CdMn2GeO6 (R3)

This crystal was built from MgMn2SnO6 (R3) by replacing Sn by Ge, then replacing Mg by Cd.

We optimised the atoms and lattice with plane-wave r2SCAN in VASP, keeping the symmetry. For comparison we relaxed it with PBEsol (VASP) and the machine-learned potential PET-OMat-S.

Computing times, on virtual CPUs of a shared Intel Xeon server
Method | k-points | One run
r2SCAN (VASP) | 8×8×8 | 6.8 min on 16 CPUs
PBEsol (VASP) | 8×8×8 | 2.6 min on 8 CPUs
PET-OMat-S | n/a | under 1 s on 1 CPU
One run is the wall time to compute the 10-atom cell from scratch, at fixed geometry with those k-points, plus any analysis of its bands, orbitals and charges, which differs between methods.

The formation energy's elemental references include antiferromagnetic fcc Mn. Bulk CdMn2GeO6 was computed with one antiparallel order, which can lower its symmetry. At its relaxed geometry under PBEsol, the parallel order ends about 65 meV per magnetic atom higher, and no other order was tried.

The crystal is trigonal (R3). Its primitive cell in POSCAR format:
CdMn2GeO6
1.0
2.534 1.463 4.8463
-2.534 1.463 4.8463
0 -2.926 4.8463
O Cd Mn Ge
6 1 2 1
Direct
0.2031 0.5819 0.8543
0.5819 0.8543 0.2031
0.8543 0.2031 0.5819
0.4583 0.0798 0.6627
0.0798 0.6627 0.4583
0.6627 0.4583 0.0798
0.0089 0.0089 0.0089
0.8006 0.8006 0.8006
0.278 0.278 0.278
0.4836 0.4836 0.4836

At 0 K, PET-OMat-S finds no imaginary vibration in a supercell of 80 atoms.

Property | Method and value
Band gap (eV) | r2SCAN gives 1.22, PBEsol gives 0.31
Formation energy (eV/atom) | r2SCAN gives −1.861, PBEsol gives −1.597
Spin moment per atom (μB) | r2SCAN gives 0.20, PBEsol gives 0.20
Volume per atom (Å³) | r2SCAN gives 10.78, PBEsol gives 10.59, PET-OMat-S gives 11.31

In r2SCAN the valence edge is mainly Mn d and O p; the conduction edge is mainly Mn d. PBEsol+DMFT in the program w2dynamics has no result, as it moved more charge than its fixed density allows.